TiTaMo2Si8 (C222)

The starting structure is that of TiSi2 (Fddd), with 1/2 of the Ti replaced by Mo and 1/4 of the Ti replaced by Ta in one ordered arrangement.

Structure relaxed by r2SCAN in the program VASP. Relaxed separately: PBEsol (GPAW) and the machine-learned potential PET-OMat-S.

Computing times, on virtual CPUs of a shared Intel Xeon server
Method | k-points | One run
r2SCAN (VASP) | 5×5×7 | not given
r2SCAN (GPAW) | 5×5×7 | 7.8 min on 8 CPUs
PBEsol (GPAW) | 5×5×7 | 2.6 min on 2 CPUs
LAK (VASP) | 5×5×7 | not given
PET-OMat-S | n/a | under 1 s on 1 CPU
One run is the wall time to compute the 12-atom cell from scratch, at fixed geometry with those k-points, plus any analysis of its bands, orbitals and charges, which differs between methods.

The density of states is a broadened average over interpolated bands, and can be 20% or more from the value at the Fermi level itself. The k-mesh alone can make changes of about 3% in the density of states, so its trend here is hardly resolved.

The crystal is orthorhombic (C222). Its primitive cell in extended XYZ format, in Å:
12
Lattice="4.1745 -4.2695 0 4.1745 4.2695 0 0 0 4.6671" pbc="T T T"
Si 3.387 -2.114 1.151
Si 4.961 2.114 1.151
Si 1.297 0 0
Si 7.052 0 0
Si 3.387 2.114 3.516
Si 4.961 -2.114 3.516
Si 5.437 0 2.334
Si 2.912 0 2.334
Ti 4.174 0 0
Mo 2.087 2.135 1.159
Mo 2.087 -2.135 3.508
Ta 0 0 2.334

At 0 K, PET-OMat-S finds no imaginary vibration in a supercell of 24 atoms.

Property | r2SCAN | PBEsol | PET-OMat-S
Formation energy (eV/atom) | −0.416 | −0.554 | −0.485
Bulk modulus (GPa) | n/a | n/a | 181
Density of states within 0.4 eV of E_F (states/eV per atom) | 0.34 | 0.39 | n/a